Trigonal ZrAlN2 from first principles

ZrAlN2 was modelled from ZrMoN2 (P-3m1; itself made from MoN by substitution) by replacing Mo by Al.

Structure relaxed by PBE in the program GPAW. Relaxed separately: the machine-learned potential PET-OMat-S.

Computing times, on virtual CPUs of a shared server
Method | k-points | One run
PBE (GPAW) | 14×14×6 | 1.8 min on 2 CPUs
PET-OMat-S | n/a | under 1 s on 1 CPU
One run is the wall time to compute the 4-atom cell from scratch, at fixed geometry with those k-points, plus any analysis of its bands, orbitals and charges, which differs between methods.

The density of states is a broadened average over interpolated bands, and can be 20% or more from the value at the Fermi level itself. The Fermi velocity is from interpolated bands, which at times puts it 10 to 20% too low.

The crystal is trigonal (P-3m1). Its primitive cell in POSCAR format:
ZrAlN2
1.0
3.0156 0 0
-1.5078 2.6116 0
0 0 5.3833
N Zr Al
2 1 1
Direct
0.6667 0.3333 0.2184
0.3333 0.6667 0.7816
0 0 0.5
0 0 0

At 0 K, PET-OMat-S finds no imaginary vibration in a supercell of 32 atoms.

Property | Method and value
Formation energy (eV/atom) | PBE gives −1.120, PET-OMat-S gives −1.193
Volume per atom (Å³) | PBE gives 10.60, PET-OMat-S gives 10.67
Bulk modulus (GPa) | PET-OMat-S gives 222
Density of states at E_F (states/eV per atom) | PBE gives 0.25
Mean Fermi velocity (10⁵ m/s) | PBE gives 6.9

It has no band gap in PBE, and the states at the Fermi level are mainly Zr d.